Relaxed structures: SnPt2Se6

One point defect at a time was put into SnPt2Se6: Se vacancy (site 1 of 3); Sn-on-Pt antisite. The perfect cell has 36 atoms. Its lattice was held, and the atoms relaxed.

SnPt2Se6 (P-3m1), relaxed in rev-vdW-DF2 (VASP):
{"group": "P-3m1", "cell": {"a": 3.809, "c": 16.077}, "sites": [["Pt", "2c", 0, 0, 0.3472], ["Se", "2d", "1/3", "2/3", 0.1012], ["Se", "2d", "1/3", "2/3", 0.4262], ["Se", "2d", "1/3", "2/3", 0.7328], ["Sn", "1a", 0, 0, 0]]}

A neutral Se vacancy (site 1 of 3) in SnPt2Se6 (P-3m1), 36-atom cell, relaxed in r2SCAN+D3(BJ) (VASP):
{"group": "P3m1", "cell": {"a": 7.515, "c": 16.752}, "sites": [["Pt", "1c", "2/3", "1/3", 0.3467], ["Pt", "1c", "2/3", "1/3", 0.6492], ["Pt", "3d", 0.1667, 0.3333, 0.651], ["Pt", "3d", 0.1698, 0.3396, 0.3496], ["Se", "1a", 0, 0, 0.5747], ["Se", "1a", 0, 0, 0.9055], ["Se", "1b", "1/3", "2/3", 0.0967], ["Se", "1b", "1/3", "2/3", 0.4286], ["Se", "1b", "1/3", "2/3", 0.7286], ["Se", "3d", 0.0025, 0.5013, 0.2705], ["Se", "3d", 0.0031, 0.5016, 0.5741], ["Se", "3d", 0.3286, 0.1643, 0.0981], ["Se", "3d", 0.3288, 0.1644, 0.4205], ["Se", "3d", 0.3349, 0.1674, 0.7272], ["Se", "3d", 0.5011, 0.0021, 0.9068], ["Sn", "1c", "2/3", "1/3", 0.0047], ["Sn", "3d", 0.1666, 0.3331, 0.0015]]}

A neutral Se vacancy (site 1 of 3) in SnPt2Se6 (P-3m1), 36-atom cell, relaxed in rev-vdW-DF2 (VASP):
{"group": "P3m1", "cell": {"a": 7.618, "c": 16.077}, "sites": [["Pt", "1c", "2/3", "1/3", 0.3446], ["Pt", "1c", "2/3", "1/3", 0.651], ["Pt", "3d", 0.1666, 0.3333, 0.653], ["Pt", "3d", 0.1692, 0.3385, 0.3472], ["Se", "1a", 0, 0, 0.5734], ["Se", "1a", 0, 0, 0.8986], ["Se", "1b", "1/3", "2/3", 0.1013], ["Se", "1b", "1/3", "2/3", 0.4296], ["Se", "1b", "1/3", "2/3", 0.7339], ["Se", "3d", 0.0025, 0.5012, 0.2656], ["Se", "3d", 0.0037, 0.5019, 0.5729], ["Se", "3d", 0.3232, 0.1616, 0.104], ["Se", "3d", 0.3283, 0.1642, 0.4211], ["Se", "3d", 0.3347, 0.1673, 0.7318], ["Se", "3d", 0.5024, 0.0048, 0.9014], ["Sn", "1c", "2/3", "1/3", 0.008], ["Sn", "3d", 0.1666, 0.3333, 0.0004]]}

A neutral Sn-on-Pt antisite in SnPt2Se6 (P-3m1), 36-atom cell, relaxed in r2SCAN+D3(BJ) (VASP):
{"group": "P3m1", "cell": {"a": 7.515, "c": 16.752}, "sites": [["Pt", "1a", 0, 0, 0.6564], ["Pt", "3d", 0.5, 0.0001, 0.3465], ["Pt", "3d", 0.5002, 0.0004, 0.6571], ["Se", "1b", "1/3", "2/3", 0.269], ["Se", "1b", "1/3", "2/3", 0.582], ["Se", "1b", "1/3", "2/3", 0.9019], ["Se", "1c", "2/3", "1/3", 0.0911], ["Se", "1c", "2/3", "1/3", 0.4233], ["Se", "1c", "2/3", "1/3", 0.7344], ["Se", "3d", 0.1666, 0.3331, 0.7333], ["Se", "3d", 0.1674, 0.3347, 0.0928], ["Se", "3d", 0.1758, 0.3515, 0.428], ["Se", "3d", 0.3321, 0.166, 0.9017], ["Se", "3d", 0.334, 0.167, 0.5806], ["Se", "3d", 0.3549, 0.1774, 0.2632], ["Sn", "1a", 0, 0, 0.344], ["Sn", "1a", 0, 0, 0.9979], ["Sn", "3d", 0.5003, 0.0005, 0.9968]]}

A neutral Sn-on-Pt antisite in SnPt2Se6 (P-3m1), 36-atom cell, relaxed in rev-vdW-DF2 (VASP):
{"group": "P3m1", "cell": {"a": 7.618, "c": 16.077}, "sites": [["Pt", "1a", 0, 0, 0.656], ["Pt", "3d", 0.5, 0, 0.3472], ["Pt", "3d", 0.5004, 0.0009, 0.657], ["Se", "1b", "1/3", "2/3", 0.2661], ["Se", "1b", "1/3", "2/3", 0.5793], ["Se", "1b", "1/3", "2/3", 0.8956], ["Se", "1c", "2/3", "1/3", 0.0955], ["Se", "1c", "2/3", "1/3", 0.4273], ["Se", "1c", "2/3", "1/3", 0.7379], ["Se", "3d", 0.1665, 0.3331, 0.736], ["Se", "3d", 0.1682, 0.3365, 0.0984], ["Se", "3d", 0.1764, 0.3528, 0.4319], ["Se", "3d", 0.3308, 0.1654, 0.8958], ["Se", "3d", 0.3344, 0.1672, 0.5774], ["Se", "3d", 0.3565, 0.1783, 0.2601], ["Sn", "1a", 0, 0, 0.3438], ["Sn", "1a", 0, 0, 0.999], ["Sn", "3d", 0.5002, 0.0005, 0.996]]}
